Computed properties of SrLa2P2N6 (P-1)

The starting structure is a calculated one from the Alexandria database (agm004576417).

Our DFT code relaxed the cell in HSE06, with our DFT code's soft PAW datasets, plane waves to 420 eV, Gaussian smearing of 0.02 eV. A copy was also relaxed with r2SCAN (our DFT code), the machine-learned potential MACE-MPA-0 and r2SCAN+D3(BJ) (our DFT code).

Computing times, on virtual CPUs of a shared AMD EPYC server
Method | k-points | One run
HSE06 (our DFT code) | 6×6×5 | 75 s on 4 CPUs
HSE06 (VASP) | 2×2×2 | not given
r2SCAN (our DFT code) | 6×6×5 | 84 s on 1 CPU
r2SCAN+D3(BJ) (our DFT code) | 6×6×5 | 54 s on 1 CPU
TASK (VASP) | 6×6×5 | not given
HISS (our DFT code) | 2×2×2 | 40 s on 1 CPU
MACE-MPA-0 | n/a | under 1 s on 1 CPU
One run is the wall time to compute the 11-atom cell from scratch, at fixed geometry with those k-points, plus any analysis of its bands, orbitals and charges, which differs between methods. Semilocal runs correct the energies, forces and stresses of HSE06 (VASP) and HISS (our DFT code) for a coarse k-mesh, and a single run's time leaves them out.

The formation energy's elemental references include orthorhombic P.

data_SrLa2P2N6
_symmetry_space_group_name_H-M 'P-1'
_symmetry_Int_Tables_number 2
_cell_length_a 5.795
_cell_length_b 6.018
_cell_length_c 6.042
_cell_angle_alpha 60.8
_cell_angle_beta 66.55
_cell_angle_gamma 79.41
loop_
_atom_site_label
_atom_site_fract_x
_atom_site_fract_y
_atom_site_fract_z
N1 0.2962 0.3226 0.4956
N2 0.6669 0.3468 0.0358
N3 0.1866 0.1554 0.2084
P1 0.351 0.3481 0.1987
Sr1 0 0 0
La1 0.7565 0.278 0.4593

Sr has 6 N at 2.50 to 2.70 Å; La has 5 N at 2.46 to 2.63 Å; P has 4 N at 1.60 to 1.70 Å.

Formation energy (eV/atom): HSE06 gives −1.156, r2SCAN gives −1.274, MACE-MPA-0 gives −1.133, r2SCAN+D3(BJ) gives −1.329
Bulk modulus (GPa): MACE-MPA-0 gives 87
Shear modulus (GPa): MACE-MPA-0 gives 38

At 0 K, PBEsol in our DFT code finds no imaginary vibration at the zone centre.